Tetragonal Sn3ZrPtS7 from first principles

Sn3ZrPtS7 was modelled from Pb3ZrPtO7 (I4mm; itself made from Ba3Zr2S7 by substitution) by replacing O by S, then replacing Pb by Sn.

How was it computed?
We optimised the atoms and lattice with plane-wave PBEsol in VASP, keeping the symmetry. We then ran r2SCAN (VASP) on the result. For comparison we relaxed it with the machine-learned potential MACE-MPA-0.

Computing times, on virtual CPUs of a shared server
Method | k-points | One run
PBEsol (VASP) | 7×7×7 | 2.7 min on 8 CPUs
r2SCAN (VASP) | 7×7×7 | 6.8 min on 8 CPUs
MACE-MPA-0 | n/a | under 1 s on 1 CPU
One run is the wall time to compute the 12-atom cell from scratch, at fixed geometry with those k-points, plus any analysis of its bands, orbitals and charges, which differs between methods.

A machine-learned potential finds that this structure, once disturbed, distorts and gains at least 114 meV per atom. The density of states is a broadened average over interpolated bands, and can be 20% or more from the value at the Fermi level itself. The formation energy's elemental references include the S8 molecule.

What does the calculation predict?
Formation energy (eV/atom): PBEsol gives −0.483, MACE-MPA-0 gives −0.476
Volume per atom (Å³): PBEsol gives 22.83, MACE-MPA-0 gives 24.78
Density of states within 0.4 eV of E_F (states/eV per atom): PBEsol gives 0.23, r2SCAN gives 0.19

It has no band gap in PBEsol.

What is known of its stability?
At 0 K, MACE-MPA-0 finds it unstable, with imaginary vibration at the zone centre (down to 122i cm⁻¹).

Where are the atoms?
The crystal is tetragonal (I4mm). Its primitive cell in extended XYZ format, in Å:
12
Lattice="0 -4.6061 0 -4.6061 0 0 2.3031 -2.3031 -12.9104" pbc="T T T"
S -2.303 -4.606 -9.851
S 0 -2.303 -9.851
S -2.303 -2.303 -0.218
S -2.303 -2.303 -5.061
S 0 -2.303 -2.247
S -2.303 -4.606 -2.247
S 0 -4.606 -7.514
Zr 0 -4.606 -10.786
Pt -2.303 -2.303 -2.743
Sn -2.303 -2.303 -8.176
Sn 0 -4.606 -5.114
Sn 0 -4.606 -0.743